Relaxed structures: Au

In pure Au, one Au atom in 27 was replaced by Co or Cu. All runs used one cell of 27 atoms, in which the atoms and the lattice relaxed.

Co substituting for Au in Au (Fm-3m), 1 in 27, spin-polarized, relaxed in PBE (Quantum ESPRESSO):
{"group": "Fm-3m", "cell": {"a": 12.419}, "sites": [["Au", "24e", 0, 0, 0.3335], ["Au", "32f", 0.1669, 0.1669, 0.3331], ["Au", "48h", 0, 0.164, 0.164], ["Co", "4a", 0, 0, 0]]}

Cu substituting for Au in Au (Fm-3m), 1 in 27, relaxed in PBE (Quantum ESPRESSO):
{"group": "Fm-3m", "cell": {"a": 12.421}, "sites": [["Au", "24e", 0, 0, 0.3332], ["Au", "32f", 0.1668, 0.1668, 0.3332], ["Au", "48h", 0, 0.1641, 0.1641], ["Cu", "4a", 0, 0, 0]]}
